Relaxed structures: NiGe

Films of NiGe with (010) faces were cut to different thicknesses. Each has the bulk's composition, and bare surfaces. The in-plane lattice was held at the bulk's, and all atoms relaxed.

The (010) surface of NiGe (Pnma), 3.5 Å film, relaxed in PBE (VASP):
8
Lattice="5.8446 0 0 0 5.3987 0 0 0 14.7419" pbc="T T F"
Ge 0 1.35 6.045
Ge 2.922 4.049 6.045
Ni 1.461 0 7.371
Ni 4.383 0 7.371
Ni 1.461 2.699 7.371
Ni 4.384 2.699 7.371
Ge 2.922 1.35 8.697
Ge 0 4.049 8.697
